Relaxed structures: Sr2ScNbO6

Films of Sr2ScNbO6 with (010) faces were cut to different thicknesses. Each has the bulk's composition, and bare surfaces. Indices refer to the conventional cell of the ordered crystal (P21/c). The in-plane lattice was held at the bulk's, and all atoms relaxed.

Sr2ScNbO6 (P21/c), relaxed in HSE06:
{"group": "P2_1/c", "cell": {"a": 5.687, "b": 5.695, "c": 9.839, "beta": 125.25}, "sites": [["Nb", "2d", 0.5, 0, 0.5], ["O", "4e", 0.1978, 0.5102, 0.7573], ["O", "4e", 0.2617, 0.2166, 0.5306], ["O", "4e", 0.3158, 0.7301, 0.5315], ["Sc", "2a", 0, 0, 0], ["Sr", "4e", 0.2541, 0.5206, 0.2499]]}

Sr2ScNbO6 (P21/c), relaxed in PBEsol:
{"group": "P2_1/c", "cell": {"a": 5.668, "b": 5.682, "c": 9.805, "beta": 125.25}, "sites": [["Nb", "2d", 0.5, 0, 0.5], ["O", "4e", 0.1921, 0.5123, 0.7565], ["O", "4e", 0.2608, 0.2147, 0.5333], ["O", "4e", 0.3205, 0.7265, 0.5344], ["Sc", "2a", 0, 0, 0], ["Sr", "4e", 0.2549, 0.5249, 0.2498]]}

The (010) surface of Sr2ScNbO6 (P21/c), 5.7 Å film, relaxed in HSE06:
20
Lattice="5.6868 0.0003 0 -0.0086 8.0339 0 0 0 18.4158" pbc="T T F"
O 4.259 0.087 6.818
O 4.475 3.906 6.883
Sr 5.462 6.008 7.231
Sr 0.139 2.013 7.497
O 2.608 1.946 8.008
Nb 3.032 0.049 8.185
Sc 3.097 3.962 8.18
O 3.194 6.1 8.298
O 1.081 7.81 8.35
O 1.048 4.272 8.584
O 3.896 0.256 9.831
O 0.355 2.083 10.118
O 3.929 3.793 10.066
Nb 0.185 4.066 10.231
Sc 0.249 7.979 10.236
O 5.447 5.963 10.407
Sr 2.978 6.03 10.919
Sr 2.623 1.991 11.185
O 1.627 7.923 11.533
O 1.412 4.104 11.598

The (010) surface of Sr2ScNbO6 (P21/c), 5.7 Å film, relaxed in PBEsol:
20
Lattice="5.6679 0 0 -0.0091 8.0077 0 0 0 18.4158" pbc="T T F"
O 4.263 0.094 6.828
O 4.459 3.885 6.891
Sr 5.431 5.989 7.234
Sr 0.142 2.005 7.516
O 2.583 1.946 8.014
Nb 3.024 0.052 8.201
Sc 3.086 3.947 8.192
O 3.201 6.073 8.321
O 1.068 7.769 8.347
O 1.042 4.276 8.556
O 3.881 0.272 9.859
O 0.371 2.069 10.094
O 3.907 3.765 10.069
Nb 0.185 4.056 10.215
Sc 0.248 7.95 10.224
O 5.412 5.95 10.402
Sr 2.971 6.009 10.9
Sr 2.601 1.985 11.182
O 1.621 7.889 11.525
O 1.424 4.098 11.588

The (010) surface of Sr2ScNbO6 (P21/c), 5.7 Å film, relaxed in r2SCAN:
20
Lattice="5.7018 0.0004 0 -0.0085 8.0506 0 0 0 18.4158" pbc="T T F"
O 4.275 0.093 6.822
O 4.474 3.911 6.877
Sr 5.479 6.019 7.241
Sr 0.144 2.02 7.49
O 2.625 1.956 8.053
Nb 3.042 0.048 8.199
Sc 3.104 3.974 8.188
O 3.201 6.107 8.318
O 1.081 7.832 8.336
O 1.047 4.27 8.552
O 3.902 0.245 9.864
O 0.354 2.082 10.098
O 3.936 3.807 10.08
Nb 0.187 4.073 10.217
Sc 0.249 7.999 10.227
O 5.471 5.981 10.363
Sr 2.99 6.045 10.926
Sr 2.632 1.994 11.175
O 1.618 7.936 11.539
O 1.419 4.118 11.594

The (010) surface of Sr2ScNbO6 (P21/c), 8.5 Å film, relaxed in HSE06:
30
Lattice="5.6868 0.0003 0 -0.0086 8.0339 0 0 0 21.2569" pbc="T T F"
O 4.716 4.042 6.794
O 4.5 8.022 6.875
O 2.564 1.904 7.441
Sr 0.082 2.058 7.696
Sc 3.093 3.969 7.708
Sr 0.089 5.999 7.734
O 2.718 6.125 7.812
Nb 3.007 0.072 7.913
O 1.155 0.043 8.861
O 1.206 3.974 9.065
O 3.903 0.256 9.527
O 4.082 3.753 9.465
O 5.472 5.973 10.385
Sr 2.887 5.902 10.471
Sc 0 0 10.628
Nb -0.004 4.017 10.628
Sr 2.791 2.133 10.786
O 0.206 2.061 10.871
O 1.775 7.778 11.73
O 1.596 4.282 11.792
O 4.472 4.06 12.192
O 4.523 7.991 12.396
Nb 2.671 7.963 13.344
O 2.96 1.909 13.445
Sr 5.589 2.035 13.523
Sc 2.586 4.065 13.548
Sr 5.596 5.977 13.561
O 3.114 6.13 13.816
O 1.178 0.012 14.382
O 0.962 3.993 14.463

The (010) surface of Sr2ScNbO6 (P21/c), 8.5 Å film, relaxed in PBEsol:
30
Lattice="5.6679 0 0 -0.0091 8.0077 0 0 0 21.2569" pbc="T T F"
O 4.726 4.024 6.811
O 4.527 8.001 6.896
O 2.54 1.903 7.418
Sr 0.084 2.053 7.75
Sc 3.084 3.95 7.699
Sr 0.096 5.98 7.755
O 2.723 6.097 7.816
Nb 3.003 0.079 7.914
O 1.154 0.034 8.876
O 1.221 3.973 9.067
O 3.893 0.286 9.542
O 4.07 3.709 9.453
Sr 2.87 5.88 10.444
O 5.425 5.96 10.373
Sc 0 0 10.628
Nb -0.005 4.004 10.628
Sr 2.789 2.127 10.813
O 0.234 2.047 10.884
O 1.766 7.721 11.715
O 1.588 4.299 11.804
O 4.438 4.034 12.19
O 4.505 7.974 12.381
Nb 2.656 7.929 13.343
O 2.936 1.911 13.441
Sr 5.563 2.027 13.502
Sr 5.575 5.955 13.507
Sc 2.575 4.058 13.558
O 3.119 6.105 13.839
O 1.132 0.007 14.36
O 0.933 3.984 14.446

The (010) surface of Sr2ScNbO6 (P21/c), 8.5 Å film, relaxed in r2SCAN:
30
Lattice="5.7018 0.0004 0 -0.0085 8.0506 0 0 0 21.2569" pbc="T T F"
O 4.739 4.046 6.785
O 4.535 8.043 6.871
O 2.567 1.912 7.428
Sr 0.08 2.063 7.727
Sc 3.103 3.976 7.69
Sr 0.094 6.012 7.734
O 2.739 6.132 7.804
Nb 3.022 0.074 7.902
O 1.163 0.032 8.867
O 1.222 3.994 9.062
O 3.919 0.268 9.528
O 4.098 3.749 9.45
O 5.474 5.99 10.388
Sr 2.888 5.915 10.458
Sc 0 0 10.628
Nb -0.004 4.025 10.628
Sr 2.805 2.136 10.799
O 0.219 2.061 10.869
O 1.775 7.783 11.729
O 1.595 4.302 11.807
O 4.471 4.057 12.195
O 4.53 8.019 12.39
Nb 2.672 7.977 13.355
O 2.954 1.919 13.452
Sr 5.6 2.039 13.523
Sr 5.613 5.988 13.53
Sc 2.59 4.075 13.567
O 3.126 6.139 13.829
O 1.158 0.008 14.386
O 0.954 4.005 14.472

The (010) surface of Sr2ScNbO6 (P21/c), 11.4 Å film, relaxed in HSE06:
40
Lattice="5.6868 0.0003 0 -0.0086 8.0339 0 0 0 24.0981" pbc="T T F"
O 4.482 0.03 6.827
O 4.686 3.997 6.812
O 2.528 1.907 7.547
Sr 0.051 6.002 7.588
Sr 0.058 2.038 7.736
O 2.725 6.12 7.715
Sc 3.072 3.984 7.76
Nb 2.997 0.041 7.896
O 1.114 7.961 8.811
O 1.126 4.119 9.006
O 3.893 0.166 9.504
O 4.014 3.843 9.53
Sc 0.079 0 10.567
O 0.212 2.058 10.623
Nb 0.039 4.002 10.573
Sr 2.864 5.976 10.614
O 5.423 5.972 10.632
Sr 2.864 2.044 10.87
O 1.551 4.191 11.809
O 1.639 7.857 11.857
O 4.487 3.841 12.241
O 4.399 0.174 12.289
Sr 0.016 6.061 13.228
Sr 0.025 1.959 13.484
O 2.584 1.955 13.466
Sc 2.918 4.017 13.531
O 3.051 6.075 13.476
Nb 2.878 8.019 13.525
O 1.045 4.182 14.594
O 1.166 7.859 14.568
O 3.973 0.102 15.092
O 3.962 3.944 15.287
Nb 0.15 4.058 16.202
Sc 0.224 8.001 16.338
O 5.573 2.103 16.384
Sr 2.897 6.056 16.362
Sr 2.899 1.985 16.51
O 5.367 5.924 16.551
O 1.634 4.047 17.271
O 1.838 8.014 17.286

The (010) surface of Sr2ScNbO6 (P21/c), 11.4 Å film, relaxed in PBEsol:
40
Lattice="5.6679 0 0 -0.0091 8.0077 0 0 0 24.0981" pbc="T T F"
O 4.505 0.043 6.848
O 4.687 3.97 6.832
O 2.49 1.905 7.534
Sr 0.038 5.98 7.611
O 2.753 6.091 7.736
Sr 0.054 2.034 7.813
Sc 3.056 3.96 7.754
Nb 2.992 0.052 7.901
O 1.115 7.903 8.837
O 1.128 4.141 9.007
O 3.883 0.205 9.522
O 3.993 3.793 9.524
Sr 2.822 5.956 10.542
Sc 0.073 0.001 10.58
O 0.26 2.044 10.605
Nb 0.031 3.989 10.586
O 5.346 5.958 10.638
Sr 2.845 2.039 10.889
O 1.555 4.218 11.811
O 1.635 7.787 11.853
O 4.473 3.783 12.245
O 4.394 0.215 12.287
Sr 0.007 6.043 13.209
O 2.517 1.954 13.46
Sc 2.902 4.004 13.518
O 3.089 6.048 13.493
Nb 2.86 7.993 13.513
Sr 5.66 1.952 13.556
O 1.044 4.209 14.576
O 1.155 7.797 14.575
O 3.966 0.137 15.091
O 3.954 3.899 15.261
Nb 0.154 4.056 16.197
Sr 2.884 6.038 16.285
Sc 0.218 7.964 16.344
O 5.592 2.087 16.362
Sr 2.876 1.976 16.487
O 5.32 5.909 16.564
O 1.667 4.047 17.25
O 1.848 7.973 17.266

The (010) surface of Sr2ScNbO6 (P21/c), 11.4 Å film, relaxed in r2SCAN:
40
Lattice="5.7018 0.0004 0 -0.0085 8.0506 0 0 0 24.0981" pbc="T T F"
O 4.513 0.036 6.82
O 4.703 3.998 6.803
O 2.525 1.915 7.536
Sr 0.042 6.012 7.601
Sc 3.077 3.987 7.741
O 2.754 6.127 7.722
Sr 0.053 2.044 7.767
Nb 3.01 0.046 7.885
O 1.124 7.964 8.822
O 1.136 4.139 9
O 3.909 0.185 9.504
O 4.024 3.835 9.514
Sc 0.075 0.001 10.572
O 0.229 2.058 10.614
Nb 0.035 4.01 10.576
Sr 2.854 5.99 10.573
O 5.414 5.988 10.624
Sr 2.863 2.049 10.867
O 1.558 4.215 11.813
O 1.641 7.858 11.857
O 4.496 3.833 12.242
O 4.413 0.19 12.285
Sr 0.008 6.075 13.231
Sr 0.007 1.965 13.525
O 2.568 1.963 13.474
Sc 2.922 4.026 13.526
O 3.075 6.083 13.484
Nb 2.881 8.036 13.522
O 1.054 4.21 14.595
O 1.169 7.86 14.584
O 3.991 0.114 15.098
O 3.979 3.939 15.277
Nb 0.155 4.071 16.213
Sr 2.9 6.069 16.331
O 5.609 2.102 16.377
Sc 0.222 8.013 16.357
Sr 2.897 1.987 16.497
O 5.371 5.94 16.562
O 1.658 4.061 17.278
O 1.848 8.023 17.295
